Relaxed structures: Cu11Sb3

One point defect at a time was put into Cu11Sb3: Sb-on-Cu antisite (site 1 of 11); Cu vacancy (site 2 of 11); Cu vacancy (site 4 of 11). The perfect cell has 28 atoms. Its lattice was held, and the atoms relaxed.

A neutral Sb-on-Cu antisite (site 1 of 11) in Cu11Sb3 (Pm), 28-atom cell, relaxed in r2SCAN:
28
Lattice="4.2126 0.0009 -4.8653 -4.2126 0.0009 -4.8653 0 9.5716 2.4309" pbc="T T T"
Cu 0 9.495 -7.288
Sb 0 6.772 -7.2
Cu 0 4.203 -7.15
Cu 0 1.776 -6.939
Cu -2.092 4.266 -5.683
Cu 2.092 4.266 -5.683
Cu -2.109 1.597 -5.476
Cu 2.109 1.597 -5.476
Cu -2.144 6.746 -5.482
Cu 2.144 6.746 -5.482
Cu 0 8.07 -4.908
Cu 0 5.618 -4.783
Sb 0 3.083 -4.535
Cu -2.066 5.26 -3.289
Cu 2.066 5.26 -3.289
Cu -2.053 7.855 -3.291
Cu 2.053 7.855 -3.291
Sb -2.161 0.077 -2.921
Sb 2.161 0.077 -2.921
Cu -2.071 2.788 -2.887
Cu 2.071 2.788 -2.887
Sb 0 9.504 -2.711
Sb 0 6.52 -2.182
Cu 0 3.959 -2.09
Cu 0 1.38 -1.996
Cu 0 5.455 0.206
Cu 0 8.196 0.241
Sb 0 2.82 0.299

A neutral Sb-on-Cu antisite (site 1 of 11) in Cu11Sb3 (Pm), 28-atom cell, relaxed in PBEsol:
28
Lattice="4.193 0.0035 -4.8323 -4.193 0.0035 -4.8323 0 9.502 2.4093" pbc="T T T"
Cu 0 4.175 -7.107
Sb 0 6.744 -7.085
Cu 0 1.757 -6.906
Cu -2.098 4.229 -5.626
Cu 2.098 4.229 -5.626
Cu -2.151 1.552 -5.538
Cu 2.151 1.552 -5.538
Cu -2.129 6.712 -5.364
Cu 2.129 6.712 -5.364
Cu 0 5.478 -4.742
Cu 0 7.844 -4.591
Sb 0 2.998 -4.525
Cu -2.065 5.266 -3.229
Cu 2.065 5.266 -3.229
Cu -2.127 7.941 -3.173
Cu 2.127 7.941 -3.173
Sb -2.29 0.021 -2.96
Sb 2.29 0.021 -2.96
Cu -2.083 2.792 -2.908
Cu 2.083 2.792 -2.908
Sb 0 9.491 -2.591
Cu 0 1.343 -2.235
Cu 0 3.938 -2.108
Sb 0 6.492 -2.145
Cu 0 8.146 0.137
Cu 0 5.42 0.242
Sb 0 2.781 0.255
Cu 0 9.489 2.24

A neutral Cu vacancy (site 2 of 11) in Cu11Sb3 (Pm), 28-atom cell, relaxed in r2SCAN:
27
Lattice="4.2126 0.0009 -4.8653 -4.2126 0.0009 -4.8653 0 9.5716 2.4309" pbc="T T T"
Sb 0 6.783 -7.157
Cu 0 4.124 -7.114
Cu -2.122 4.236 -5.67
Cu 2.122 4.236 -5.67
Cu -2.123 1.369 -5.529
Cu 2.123 1.369 -5.529
Cu -2.106 6.779 -5.373
Cu 2.106 6.779 -5.373
Sb 0 2.738 -4.781
Cu 0 5.447 -4.734
Cu 0 8.116 -4.601
Cu -2.113 5.312 -3.257
Cu 2.113 5.312 -3.257
Cu -2.09 8.206 -3.154
Cu 2.09 8.206 -3.154
Sb -2.189 0.071 -3.02
Sb 2.189 0.071 -3.02
Cu -2.111 2.786 -2.897
Cu 2.111 2.786 -2.897
Cu 0 4.042 -2.344
Sb 0 6.717 -2.276
Cu 0 9.528 -2.304
Cu 0 1.449 -2.132
Cu 0 5.513 0.13
Cu 0 8.24 0.167
Sb 0 2.855 0.251
Cu 0 9.54 2.408

A neutral Cu vacancy (site 2 of 11) in Cu11Sb3 (Pm), 28-atom cell, relaxed in PBEsol:
27
Lattice="4.193 0.0035 -4.8323 -4.193 0.0035 -4.8323 0 9.502 2.4093" pbc="T T T"
Cu 0 4.102 -7.051
Sb 0 6.755 -7.095
Cu -2.11 4.191 -5.592
Cu 2.11 4.191 -5.592
Cu -2.11 1.368 -5.531
Cu 2.11 1.368 -5.531
Cu -2.097 6.719 -5.332
Cu 2.097 6.719 -5.332
Sb 0 2.706 -4.73
Cu 0 5.401 -4.676
Cu 0 8.047 -4.586
Cu -2.101 5.296 -3.194
Cu 2.101 5.296 -3.194
Cu -2.084 8.153 -3.155
Cu 2.084 8.153 -3.155
Sb -2.194 0.073 -3.043
Sb 2.194 0.073 -3.043
Cu -2.097 2.786 -2.879
Cu 2.097 2.786 -2.879
Cu 0 4.026 -2.281
Cu 0 9.473 -2.347
Cu 0 1.43 -2.169
Sb 0 6.693 -2.24
Cu 0 8.181 0.134
Cu 0 5.454 0.155
Sb 0 2.796 0.271
Cu 0 9.479 2.338

A neutral Cu vacancy (site 4 of 11) in Cu11Sb3 (Pm), 28-atom cell, relaxed in r2SCAN:
27
Lattice="4.2126 0.0009 -4.8653 -4.2126 0.0009 -4.8653 0 9.5716 2.4309" pbc="T T T"
Sb 0 6.641 -7.167
Cu 0 1.381 -7.037
Cu -2.111 1.411 -5.581
Cu 2.111 1.411 -5.581
Cu -2.136 4.208 -5.578
Cu 2.136 4.208 -5.578
Cu -2.097 6.737 -5.413
Cu 2.097 6.737 -5.413
Sb 0 2.879 -4.742
Cu 0 5.513 -4.711
Cu 0 8.179 -4.692
Cu -2.084 5.342 -3.201
Cu 2.084 5.342 -3.201
Cu -2.116 8.173 -3.21
Cu 2.116 8.173 -3.21
Sb -2.079 0.022 -3.103
Sb 2.079 0.022 -3.103
Cu -2.098 2.825 -2.87
Cu 2.098 2.825 -2.87
Cu 0 9.571 -2.484
Sb 0 6.784 -2.282
Cu 0 4.093 -2.241
Cu 0 1.517 -2.098
Cu 0 5.483 0.139
Cu 0 8.127 0.218
Sb 0 2.834 0.357
Cu 0 9.492 2.394

A neutral Cu vacancy (site 4 of 11) in Cu11Sb3 (Pm), 28-atom cell, relaxed in PBEsol:
27
Lattice="4.193 0.0035 -4.8323 -4.193 0.0035 -4.8323 0 9.502 2.4093" pbc="T T T"
Sb 0 6.594 -7.102
Cu 0 1.375 -7.005
Cu -2.106 1.403 -5.554
Cu 2.106 1.403 -5.554
Cu -2.12 4.184 -5.54
Cu 2.12 4.184 -5.54
Cu -2.087 6.697 -5.362
Cu 2.087 6.697 -5.362
Cu 0 0.008 -4.896
Sb 0 2.845 -4.703
Cu 0 5.47 -4.658
Cu 0 8.122 -4.67
Cu -2.076 5.305 -3.165
Cu 2.076 5.305 -3.165
Cu -2.108 8.122 -3.187
Cu 2.108 8.122 -3.187
Sb -2.074 0.019 -3.114
Sb 2.074 0.019 -3.114
Cu -2.091 2.808 -2.853
Cu 2.091 2.808 -2.853
Sb 0 6.748 -2.253
Cu 0 4.064 -2.216
Cu 0 1.487 -2.125
Cu 0 5.443 0.147
Cu 0 8.076 0.209
Sb 0 2.806 0.355
Cu 0 9.44 2.357
